Relaxed structures: ScS

In ScS, a fraction x of the Sc atoms was replaced by Pb. Every composition used one cell of 8 atoms with 4 of these sites, and the atoms and the lattice relaxed.

Sc3PbS4 (Pm-3m), relaxed in LDA (Quantum ESPRESSO):
{"group": "Pm-3m", "cell": {"a": 5.314}, "sites": [["Pb", "1b", 0.5, 0.5, 0.5], ["S", "1a", 0, 0, 0], ["S", "3c", 0, 0.5, 0.5], ["Sc", "3d", 0, 0, 0.5]]}

ScPbS2 (P4/mmm), relaxed in PBEsol (VASP):
{"group": "P4/mmm", "cell": {"a": 3.937, "c": 5.579}, "sites": [["Pb", "1b", 0, 0, 0.5], ["S", "1a", 0, 0, 0], ["S", "1d", 0.5, 0.5, 0.5], ["Sc", "1c", 0.5, 0.5, 0]]}

ScPbS2 (P4/mmm), relaxed in LDA (Quantum ESPRESSO):
{"group": "P4/mmm", "cell": {"a": 3.896, "c": 5.519}, "sites": [["Pb", "1b", 0, 0, 0.5], ["S", "1a", 0, 0, 0], ["S", "1d", 0.5, 0.5, 0.5], ["Sc", "1c", 0.5, 0.5, 0]]}

ScPb3S4 (Pm-3m), unstable to distortion according to a learned potential, relaxed in LDA (Quantum ESPRESSO):
{"group": "Pm-3m", "cell": {"a": 5.695}, "sites": [["Pb", "3c", 0, 0.5, 0.5], ["S", "1b", 0.5, 0.5, 0.5], ["S", "3d", 0, 0, 0.5], ["Sc", "1a", 0, 0, 0]]}
